Relaxed structures: SrGa4

In SrGa4, every Ga atom was replaced by Al or In. Each began in the structure of SrGa4, and the atoms and the lattice relaxed within its symmetry.

SrGa4 (I4/mmm), relaxed in PBEsol (VASP):
{"group": "I4/mmm", "cell": {"a": 4.392, "c": 10.638}, "sites": [["Ga", "4d", 0, 0.5, 0.25], ["Ga", "4e", 0, 0, 0.3827], ["Sr", "2a", 0, 0, 0]]}

SrAl4 (I4/mmm), relaxed in PBEsol (VASP):
{"group": "I4/mmm", "cell": {"a": 4.406, "c": 11.21}, "sites": [["Al", "4d", 0, 0.5, 0.25], ["Al", "4e", 0, 0, 0.3844], ["Sr", "2a", 0, 0, 0]]}

SrIn4 (I4/mmm), relaxed in PBEsol (VASP):
{"group": "I4/mmm", "cell": {"a": 4.861, "c": 12.057}, "sites": [["In", "4d", 0, 0.5, 0.25], ["In", "4e", 0, 0, 0.3855], ["Sr", "2a", 0, 0, 0]]}

SrAl4 (I4/mmm), held on the lattice of SrGa4, relaxed in PBEsol (VASP):
{"group": "I4/mmm", "cell": {"a": 4.392, "c": 10.638}, "sites": [["Al", "4d", 0, 0.5, 0.25], ["Al", "4e", 0, 0, 0.3832], ["Sr", "2a", 0, 0, 0]]}
